Relaxed structures: InS

In a sheet of InS, a fraction x of the In atoms was replaced by Ga. Every composition used one cell of 8 atoms with 4 of these sites, and the atoms and the in-plane lattice relaxed.

A sheet of InGaS2, relaxed in PBEsol (GPAW):
8
Lattice="0 6.4218 0 -3.691 0 0 0 0 17.8973" pbc="T T F"
S 0 2.095 6.502
S -1.845 5.402 6.47
Ga -1.845 1.053 7.531
In 0 4.294 7.756
In -1.845 1.083 10.141
Ga 0 4.264 10.366
S 0 2.191 11.427
S -1.845 5.306 11.395

A sheet of InGa3S4, relaxed in PBEsol (GPAW):
8
Lattice="0 6.3189 0 -3.6414 0 0 0 0 17.7497" pbc="T T F"
S 0 2.137 6.457
S -1.821 5.23 6.562
Ga -1.821 1.069 7.504
Ga 0 4.186 7.666
In -1.821 1.093 10.083
Ga 0 4.176 10.142
S -1.821 5.19 11.221
S 0 2.195 11.365
